Relaxed structures: AgCuNiSn

The amount of In in AgCuNiSn was varied, by putting it in place of one Sn atom (site 2 of 2) in cells of 32 and 16 atoms. In each cell the atoms and the lattice relaxed.

In substituting for Sn (site 2 of 2) in AgCuNiSn (Pmm2), 12.5% In, relaxed in PBE (VASP):
{"group": "Imm2", "cell": {"a": 8.897, "b": 10.941, "c": 10.258}, "sites": [["Ag", "8e", 0.2479, 0.3753, 0.3197], ["Ag", "8e", 0.2498, 0.3752, 0.8197], ["Cu", "4d", 0, 0.1248, 0.1707], ["Cu", "4d", 0, 0.125, 0.6723], ["Cu", "4d", 0, 0.3747, 0.6712], ["Cu", "4d", 0, 0.3771, 0.1672], ["In", "2b", 0, 0.5, 0.9321], ["Ni", "4c", 0.2479, 0, 0.5812], ["Ni", "4c", 0.2491, 0, 0.0802], ["Ni", "4d", 0, 0.2467, 0.9304], ["Ni", "4d", 0, 0.2498, 0.4327], ["Sn", "2a", 0, 0, 0.4367], ["Sn", "2a", 0, 0, 0.9354], ["Sn", "2b", 0, 0.5, 0.438], ["Sn", "8e", 0.2492, 0.251, 0.0721]]}

In substituting for Sn (site 2 of 2) in AgCuNiSn (Pmm2), 25% In, relaxed in PBE (VASP):
{"group": "Fmm2", "cell": {"a": 8.878, "b": 10.945, "c": 10.271}, "sites": [["Ag", "16e", 0.2488, 0.1249, 0.0699], ["Cu", "8c", 0, 0.1226, 0.9165], ["Cu", "8c", 0, 0.125, 0.4228], ["In", "4a", 0, 0, 0.6816], ["Ni", "8c", 0, 0.2481, 0.1817], ["Ni", "8d", 0.2477, 0, 0.3326], ["Sn", "4a", 0, 0, 0.1873], ["Sn", "8b", 0.25, 0.25, 0.3222]]}
